Relaxed structures: AuGaO2

The amount of Zn in AuGaO2 was varied, by putting it in place of one Ga atom in cells of 32 and 16 atoms. In each cell the atoms and the lattice relaxed.

Zn substituting for Ga in AuGaO2 (P63/mmc), 12.5% Zn, relaxed in PBE (VASP):
{"group": "P-3m1", "cell": {"a": 6.126, "c": 12.354}, "sites": [["Au", "2d", "1/3", "2/3", 0.7498], ["Au", "6i", 0.1684, 0.3367, 0.2487], ["Ga", "1b", 0, 0, 0.5], ["Ga", "3e", 0, 0.5, 0], ["Ga", "3f", 0, 0.5, 0.5], ["O", "2d", "1/3", "2/3", 0.5803], ["O", "2d", "1/3", "2/3", 0.9165], ["O", "6i", 0.1664, 0.3328, 0.419], ["O", "6i", 0.1732, 0.3464, 0.0823], ["Zn", "1a", 0, 0, 0]]}

Zn substituting for Ga in AuGaO2 (P63/mmc), 25% Zn, relaxed in PBE (VASP):
16
Lattice="3.0603 0 0 -1.5301 2.6503 0 0 0 24.7968" pbc="T T T"
Zn 0 0 0
O 0 1.767 1.088
Au 0 1.767 3.079
O 0 1.767 5.193
Ga 0 0 6.189
O 1.53 0.883 7.192
Au 1.53 0.883 9.294
O 1.53 0.883 11.399
Ga 0 0 12.398
O 0 1.767 13.397
Au 0 1.767 15.503
O 0 1.767 17.604
Ga 0 0 18.607
O 1.53 0.883 19.604
Au 1.53 0.883 21.718
O 1.53 0.883 23.709
